Relaxed structures: HfN

In HfN, every Hf atom was replaced by Ti, V or Zr. Each began in the structure of HfN, and the atoms and the lattice relaxed within its symmetry.

HfN (Fm-3m), relaxed in RPBE (SIESTA):
{"group": "Fm-3m", "cell": {"a": 4.58}, "sites": [["Hf", "4a", 0, 0, 0], ["N", "4b", 0, 0, 0.5]]}

VN (Fm-3m), unstable to distortion according to a learned potential, relaxed in LDA (Quantum ESPRESSO):
{"group": "Fm-3m", "cell": {"a": 4.044}, "sites": [["N", "4b", 0, 0, 0.5], ["V", "4a", 0, 0, 0]]}

TiN (Fm-3m), held on the lattice of HfN, relaxed in LDA (Quantum ESPRESSO):
{"group": "Fm-3m", "cell": {"a": 4.465}, "sites": [["N", "4b", 0, 0, 0.5], ["Ti", "4a", 0, 0, 0]]}
